Relaxed structures: Y2Pd3AgAl4

In Y2Pd3AgAl4, one Pd atom in 9 (4-fold site) was replaced by In, Pt or Au. All runs used one cell of 30 atoms, in which the atoms and the lattice relaxed.

Y2Pd3AgAl4 (C222), relaxed in r2SCAN:
{"group": "C222", "cell": {"a": 5.906, "b": 5.923, "c": 10.698}, "sites": [["Ag", "2b", 0, 0.5, 0], ["Al", "2c", 0, 0.5, 0.5], ["Al", "2d", 0, 0, 0.5], ["Al", "4k", 0.25, 0.25, 0.863], ["Pd", "2a", 0, 0, 0], ["Pd", "4k", 0.25, 0.25, 0.6333], ["Y", "4k", 0.25, 0.25, 0.2581]]}

Y2Pd3AgAl4 (C222), relaxed in PBEsol:
{"group": "C222", "cell": {"a": 5.86, "b": 5.876, "c": 10.663}, "sites": [["Ag", "2b", 0, 0.5, 0], ["Al", "2c", 0, 0.5, 0.5], ["Al", "2d", 0, 0, 0.5], ["Al", "4k", 0.25, 0.25, 0.8629], ["Pd", "2a", 0, 0, 0], ["Pd", "4k", 0.25, 0.25, 0.6339], ["Y", "4k", 0.25, 0.25, 0.2574]]}

In substituting for Pd (4-fold site) in Y2Pd3AgAl4 (C222), 1 in 9, relaxed in r2SCAN:
{"group": "C222", "cell": {"a": 5.979, "b": 18.039, "c": 10.591}, "sites": [["Ag", "2b", 0, 0.5, 0], ["Ag", "4g", 0, 0.1649, 0], ["Al", "2c", 0, 0.5, 0.5], ["Al", "2d", 0, 0, 0.5], ["Al", "4h", 0, 0.1692, 0.5], ["Al", "4h", 0, 0.3311, 0.5], ["Al", "4k", 0.25, 0.25, 0.1341], ["Al", "8l", 0.2258, 0.4113, 0.854], ["In", "2a", 0, 0, 0], ["Pd", "4g", 0, 0.3318, 0], ["Pd", "4k", 0.25, 0.25, 0.3655], ["Pd", "8l", 0.2486, 0.4156, 0.6258], ["Y", "4k", 0.25, 0.25, 0.7434], ["Y", "8l", 0.2395, 0.0837, 0.2611]]}

In substituting for Pd (4-fold site) in Y2Pd3AgAl4 (C222), 1 in 9, relaxed in PBEsol:
{"group": "C222", "cell": {"a": 5.929, "b": 17.883, "c": 10.57}, "sites": [["Ag", "2b", 0, 0.5, 0], ["Ag", "4g", 0, 0.1651, 0], ["Al", "2c", 0, 0.5, 0.5], ["Al", "2d", 0, 0, 0.5], ["Al", "4h", 0, 0.1688, 0.5], ["Al", "4h", 0, 0.3314, 0.5], ["Al", "4k", 0.25, 0.25, 0.1348], ["Al", "8l", 0.2256, 0.4111, 0.8545], ["In", "2a", 0, 0, 0], ["Pd", "4g", 0, 0.3316, 0], ["Pd", "4k", 0.25, 0.25, 0.3653], ["Pd", "8l", 0.2488, 0.4158, 0.627], ["Y", "4k", 0.25, 0.25, 0.7432], ["Y", "8l", 0.2394, 0.0835, 0.2605]]}

Pt substituting for Pd (4-fold site) in Y2Pd3AgAl4 (C222), 1 in 9, relaxed in r2SCAN:
{"group": "C222", "cell": {"a": 5.924, "b": 17.812, "c": 10.63}, "sites": [["Ag", "2b", 0, 0.5, 0], ["Ag", "4g", 0, 0.1681, 0], ["Al", "2c", 0, 0.5, 0.5], ["Al", "2d", 0, 0, 0.5], ["Al", "4h", 0, 0.166, 0.5], ["Al", "4h", 0, 0.3339, 0.5], ["Al", "4k", 0.25, 0.25, 0.1383], ["Al", "8l", 0.2475, 0.0832, 0.8649], ["Pd", "4g", 0, 0.3329, 0], ["Pd", "4k", 0.25, 0.25, 0.3684], ["Pd", "8l", 0.25, 0.083, 0.6338], ["Pt", "2a", 0, 0, 0], ["Y", "4k", 0.25, 0.25, 0.742], ["Y", "8l", 0.2497, 0.0828, 0.2558]]}

Pt substituting for Pd (4-fold site) in Y2Pd3AgAl4 (C222), 1 in 9, relaxed in PBEsol:
{"group": "C222", "cell": {"a": 5.882, "b": 17.667, "c": 10.596}, "sites": [["Ag", "2b", 0, 0.5, 0], ["Ag", "4g", 0, 0.1679, 0], ["Al", "2c", 0, 0.5, 0.5], ["Al", "2d", 0, 0, 0.5], ["Al", "4h", 0, 0.166, 0.5], ["Al", "4h", 0, 0.3339, 0.5], ["Al", "4k", 0.25, 0.25, 0.1383], ["Al", "8l", 0.2485, 0.0834, 0.8645], ["Pd", "4g", 0, 0.3328, 0], ["Pd", "4k", 0.25, 0.25, 0.3678], ["Pd", "8l", 0.2499, 0.417, 0.6342], ["Pt", "2a", 0, 0, 0], ["Y", "4k", 0.25, 0.25, 0.7425], ["Y", "8l", 0.2493, 0.0828, 0.2552]]}

Au substituting for Pd (4-fold site) in Y2Pd3AgAl4 (C222), 1 in 9, relaxed in r2SCAN:
{"group": "C222", "cell": {"a": 5.933, "b": 17.912, "c": 10.619}, "sites": [["Ag", "2b", 0, 0.5, 0], ["Ag", "4g", 0, 0.1679, 0], ["Al", "2c", 0, 0.5, 0.5], ["Al", "2d", 0, 0, 0.5], ["Al", "4h", 0, 0.1666, 0.5], ["Al", "4h", 0, 0.3335, 0.5], ["Al", "4k", 0.25, 0.25, 0.1378], ["Al", "8l", 0.2439, 0.4142, 0.8615], ["Au", "2a", 0, 0, 0], ["Pd", "4g", 0, 0.3328, 0], ["Pd", "4k", 0.25, 0.25, 0.3684], ["Pd", "8l", 0.2498, 0.4168, 0.6317], ["Y", "4k", 0.25, 0.25, 0.7413], ["Y", "8l", 0.2476, 0.083, 0.2572]]}

Au substituting for Pd (4-fold site) in Y2Pd3AgAl4 (C222), 1 in 9, relaxed in PBEsol:
{"group": "C222", "cell": {"a": 5.882, "b": 17.765, "c": 10.601}, "sites": [["Ag", "2b", 0, 0.5, 0], ["Ag", "4g", 0, 0.1678, 0], ["Al", "2c", 0, 0.5, 0.5], ["Al", "2d", 0, 0, 0.5], ["Al", "4h", 0, 0.1666, 0.5], ["Al", "4h", 0, 0.3334, 0.5], ["Al", "4k", 0.25, 0.25, 0.1378], ["Al", "8l", 0.2438, 0.4142, 0.8614], ["Au", "2a", 0, 0, 0], ["Pd", "4g", 0, 0.3327, 0], ["Pd", "4k", 0.25, 0.25, 0.3675], ["Pd", "8l", 0.2498, 0.4168, 0.6324], ["Y", "4k", 0.25, 0.25, 0.7417], ["Y", "8l", 0.2476, 0.0831, 0.2569]]}
